Relaxed structures: InGaS2

In a sheet of InGaS2, a fraction x of the S atoms was replaced by Se. Every composition used one cell of 8 atoms with 4 of these sites, and the atoms and the in-plane lattice relaxed.

A sheet of In2Ga2SeS3, relaxed in PBEsol (GPAW):
8
Lattice="0 6.4666 0 -3.7379 0 0 0 0 18.0114" pbc="T T F"
S 0 0 6.533
S -1.869 3.233 6.542
Ga -1.869 1.074 7.57
Ga 0 4.314 7.576
In -1.869 1.079 10.175
In 0 4.31 10.18
S -1.869 3.231 11.413
Se 0 0.004 11.611

A sheet of InGaSeS, relaxed in PBEsol (GPAW):
8
Lattice="0 6.5415 0 -3.7823 0 0 0 0 18.0715" pbc="T T F"
Se -1.891 3.272 6.456
S 0 0.001 6.6
Ga -1.891 1.06 7.623
Ga 0 4.393 7.625
In -1.891 1.088 10.228
In 0 4.36 10.228
S -1.891 3.267 11.433
Se 0 0.002 11.641

A sheet of In2Ga2Se3S, relaxed in PBEsol (GPAW):
8
Lattice="0 6.6097 0 -3.8193 0 0 0 0 18.1315" pbc="T T F"
Se 0 0.001 6.48
S -1.91 3.306 6.628
Ga -1.91 1.134 7.631
Ga 0 4.377 7.635
In -1.91 1.107 10.232
In 0 4.397 10.239
Se -1.91 3.304 11.622
Se 0 6.608 11.603
